Computed properties of Nb2SnS2Se4 (P3m1)

This crystal was modelled from Hf2SnS2Se4 (P3m1; itself made from HfSe2 by substitution) by replacing Hf by Nb.

How was it computed?
r2SCAN+D3(BJ): meta-GGA DFT (our DFT code), gave the structure
HSE06+D3(BJ): hybrid DFT (our DFT code), relaxed for itself
rVV10: plane-wave DFT (our DFT code), relaxed for itself

Computing times, on virtual CPUs of a shared AMD EPYC server
Method | k-points | One run
r2SCAN+D3(BJ) (our DFT code) | 9×9×2 | 63 s on 1 CPU
rVV10 (our DFT code) | 9×9×2 | 36 s on 1 CPU
r2SCAN+D3(BJ)-ATM (our DFT code) | 9×9×2 | 47 s on 1 CPU
TASK (VASP) | 9×9×2 | not given
HISS (our DFT code) | 5×5×1 | 90 s on 1 CPU
HSE06+D3(BJ) (our DFT code) | 9×9×2 | 61 s on 6 CPUs
One run is the wall time to compute the 9-atom cell from scratch, at fixed geometry with those k-points, plus any analysis of its bands, orbitals and charges, which differs between methods.

The formation energy's elemental references include the S8 molecule. HSE06+D3(BJ) (our DFT code): In tests on layered crystals, this functional made a layer's own lattice about 1% too small, and put the layers about 3% too close. HSE06+D3(BJ) tends to make a metal's bands too wide and its moments too large, so a GGA is often nearer to measurement. The density of states is a broadened average over interpolated bands, and can be 20% or more from the value at the Fermi level itself.

Where are the atoms?
The crystal is trigonal (P3m1). Its primitive cell in JSON:
{"lattice_angstrom": [[-3.5645, 0.0, 0.0], [1.7822, -3.0869, 0.0], [0.0, 0.0, 18.2968]], "species": ["S", "S", "Se", "Se", "Se", "Se", "Sn", "Nb", "Nb"], "fractional": [[0.3333, 0.6667, 0.0881], [0.3333, 0.6667, 0.4168], [0.6667, 0.3333, 0.2502], [0.6667, 0.3333, 0.5736], [0.6667, 0.3333, 0.9155], [0.3333, 0.6667, 0.7494], [0.0, 0.0, 0.0059], [0.0, 0.0, 0.3391], [0.0, 0.0, 0.6615]]}

What does the calculation predict?
Method | Formation energy (eV/atom) | Volume per atom (Å³) | Bulk modulus (GPa) | Density of states at E_F (states/eV per atom)
r2SCAN+D3(BJ) | −0.819 | 22.37 | n/a | 0.49
HSE06+D3(BJ) | −0.789 | 20.66 | n/a | 0.39
rVV10 | −0.669 | 23.10 | 42 | 0.54

It has no band gap in r2SCAN+D3(BJ), and the states at the Fermi level are mainly Nb d. It has none in HSE06+D3(BJ) either.

What is known of its stability?
At 0 K, r2SCAN+D3(BJ) finds no imaginary vibration at the zone centre.